Relaxed structures: TlFeO3

Biaxial strain was applied to TlFeO3 in the (10-10) plane. Positive strain is tensile. Indices refer to the conventional cell of the ordered crystal (R-3c). The atoms and the rest of the lattice relaxed, so that the only stress is the imposed one.

TlFeO3 (R-3c), -1% biaxial strain in the (10-10) plane, spin-polarized, relaxed in PBE (VASP):
{"group": "C2/c", "cell": {"a": 9.322, "b": 5.39, "c": 5.395, "beta": 124.14}, "sites": [["Fe", "4d", 0.25, 0.25, 0.5], ["O", "4e", 0, 0.1627, 0.25], ["O", "8f", 0.2056, 0.4585, 0.1631], ["Tl", "4e", 0, 0.2526, 0.75]]}

TlFeO3 (R-3c), -2% biaxial strain in the (10-10) plane, spin-polarized, relaxed in PBE (VASP):
{"group": "C2/c", "cell": {"a": 9.261, "b": 5.335, "c": 5.365, "beta": 123.23}, "sites": [["Fe", "4d", 0.25, 0.25, 0.5], ["O", "4e", 0, 0.1623, 0.25], ["O", "8f", 0.2046, 0.4599, 0.1633], ["Tl", "4e", 0, 0.2548, 0.75]]}

TlFeO3 (R-3c), -3% biaxial strain in the (10-10) plane, spin-polarized, relaxed in PBE (VASP):
{"group": "C2/c", "cell": {"a": 9.204, "b": 5.281, "c": 5.333, "beta": 122.27}, "sites": [["Fe", "4d", 0.25, 0.25, 0.5], ["O", "4e", 0, 0.1629, 0.25], ["O", "8f", 0.2043, 0.4593, 0.1631], ["Tl", "4e", 0, 0.2565, 0.75]]}

TlFeO3 (R-3c), -3% biaxial strain in the (10-10) plane, other dimensions held, spin-polarized, relaxed in PBE (VASP):
{"group": "C2/c", "cell": {"a": 9.136, "b": 5.281, "c": 5.318, "beta": 123.64}, "sites": [["Fe", "4d", 0.25, 0.25, 0.5], ["O", "4e", 0, 0.1661, 0.25], ["O", "8f", 0.207, 0.4578, 0.1658], ["Tl", "4e", 0, 0.2535, 0.75]]}
